Relaxed structures: AgAuCu2In8

In AgAuCu2In8, every Cu atom was replaced by Co, Ni or Pd. Each began in the structure of AgAuCu2In8, and the atoms and the lattice relaxed within its symmetry.

AgAuCu2In8 (P422), relaxed in PBEsol (VASP):
{"group": "P422", "cell": {"a": 6.731, "c": 5.42}, "sites": [["Ag", "1d", 0.5, 0.5, 0.5], ["Au", "1a", 0, 0, 0], ["Cu", "1b", 0, 0, 0.5], ["Cu", "1c", 0.5, 0.5, 0], ["In", "8p", 0.1575, 0.3425, 0.7501]]}
